Relaxed structures: CdI2

One point defect at a time was put into a sheet of CdI2: Cd vacancy; I vacancy. The perfect cell has 36 atoms. Its lattice was held, and the atoms relaxed.

A neutral Cd vacancy in a sheet of CdI2, 36-atom cell, spin-polarized, relaxed in r2SCAN+rVV10 (our DFT code):
35
Lattice="12.7367 -7.3535 0 0 14.707 0 0 0 16.5007" pbc="T T F"
I 10.598 -6.119 6.499
I 4.268 -2.464 6.52
I 8.515 -2.459 6.537
I 2.139 1.235 6.499
I 6.349 1.209 6.537
I 10.609 1.251 6.537
I 0 4.928 6.52
I 4.221 4.894 6.537
I 8.469 4.889 6.52
I 2.128 8.604 6.537
I 6.388 8.562 6.537
I 0 12.238 6.499
Cd 10.663 -3.762 8.25
Cd 6.368 -3.677 8.25
Cd 4.148 0 8.25
Cd 8.491 0 8.25
Cd 2.074 3.592 8.25
Cd 6.368 3.677 8.25
Cd 10.663 3.762 8.25
Cd 0 7.354 8.25
Cd 4.246 7.354 8.25
Cd 8.589 7.354 8.25
Cd 2.074 11.115 8.25
I 8.469 -4.889 9.981
I 10.609 -1.251 9.964
I 2.139 -1.235 10.002
I 6.349 -1.209 9.964
I 0 2.469 10.002
I 4.268 2.464 9.981
I 8.515 2.459 9.964
I 2.128 6.103 9.964
I 6.388 6.145 9.964
I 10.598 6.119 10.002
I 0 9.779 9.981
I 4.221 9.813 9.964

A neutral Cd vacancy in a sheet of CdI2, 36-atom cell, spin-polarized, relaxed in LDA (SIESTA):
35
Lattice="12.4489 -7.1874 0 0 14.3748 0 0 0 16.5007" pbc="T T F"
I 10.405 -6.007 6.521
I 4.174 -2.41 6.53
I 2.044 1.18 6.521
I 0 4.82 6.53
I 8.275 4.777 6.53
I 0 12.015 6.521
I 8.335 -2.412 6.552
I 6.193 1.175 6.552
I 10.371 1.237 6.552
I 4.114 4.775 6.552
I 2.078 8.424 6.552
I 6.256 8.363 6.552
Cd 10.428 -3.687 8.25
Cd 6.224 -3.594 8.25
Cd 4.042 0 8.25
Cd 8.299 0 8.25
Cd 2.021 3.5 8.25
Cd 6.224 3.594 8.25
Cd 10.428 3.687 8.25
Cd 0 7.187 8.25
Cd 4.15 7.187 8.25
Cd 8.407 7.187 8.25
Cd 2.021 10.874 8.25
I 6.193 -1.175 9.949
I 10.371 -1.237 9.949
I 8.335 2.412 9.949
I 2.078 5.951 9.949
I 6.256 6.012 9.949
I 4.114 9.6 9.949
I 8.275 -4.777 9.971
I 2.044 -1.18 9.979
I 0 2.36 9.979
I 4.174 2.41 9.971
I 10.405 6.007 9.979
I 0 9.555 9.971

A neutral I vacancy in a sheet of CdI2, 36-atom cell, relaxed in r2SCAN+rVV10 (our DFT code):
35
Lattice="12.7367 -7.3535 0 0 14.707 0 0 0 16.5007" pbc="T T F"
I 8.498 -2.455 6.5
I 4.25 -2.381 6.518
I 6.31 1.187 6.518
I 10.614 1.226 6.473
I 0.063 4.871 6.518
I 4.183 4.871 6.518
I 8.485 4.899 6.5
I 12.733 4.972 6.518
I 10.673 8.541 6.518
I 2.123 8.587 6.5
I 6.368 8.579 6.473
Cd 10.621 -3.681 8.213
Cd 8.536 -0.015 8.228
Cd 12.727 0.047 8.228
Cd 10.578 3.645 8.228
Cd 6.361 3.672 8.213
Cd 8.446 7.338 8.228
Cd 4.255 7.4 8.228
Cd 2.123 11.039 8.213
Cd 6.404 10.999 8.228
Cd 4.494 -0.144 8.427
Cd 2.123 3.964 8.427
Cd 12.488 7.21 8.427
I 2.123 -1.144 9.889
I 0.07 2.411 9.889
I 4.175 2.411 9.889
I 10.671 -1.24 9.955
I 8.45 2.409 9.955
I 12.721 2.508 9.955
I 6.311 6.113 9.955
I 8.532 9.763 9.955
I 4.261 9.861 9.955
I 6.513 -1.309 10.09
I 10.469 6.044 10.09
I 2.123 6.295 10.09

A neutral I vacancy in a sheet of CdI2, 36-atom cell, relaxed in LDA (SIESTA):
35
Lattice="12.4489 -7.1874 0 0 14.3748 0 0 0 16.5007" pbc="T T F"
I 10.426 -6.02 6.531
I 8.305 -2.399 6.508
I 4.15 -2.336 6.531
I 6.173 1.168 6.531
I 10.374 1.198 6.489
I 0.052 4.762 6.531
I 4.098 4.762 6.531
I 8.294 4.788 6.508
I 2.075 8.392 6.508
I 6.224 8.385 6.489
I 0 12.039 6.531
Cd 10.372 -3.593 8.227
Cd 8.335 -0.014 8.227
Cd 12.443 0.037 8.227
Cd 6.227 3.595 8.227
Cd 10.345 3.57 8.227
Cd 4.155 7.225 8.227
Cd 8.264 7.174 8.227
Cd 2.075 10.779 8.227
Cd 6.254 10.757 8.227
Cd 4.366 -0.125 8.405
Cd 2.075 3.844 8.405
Cd 12.232 7.062 8.405
I 10.422 -1.207 9.949
I 2.075 -1.131 9.894
I 0.058 2.362 9.894
I 4.091 2.362 9.894
I 8.267 2.358 9.949
I 12.432 2.442 9.949
I 6.176 5.981 9.949
I 8.331 9.546 9.949
I 4.166 9.629 9.949
I 6.36 -1.276 10.064
I 10.239 5.911 10.064
I 2.075 6.146 10.064
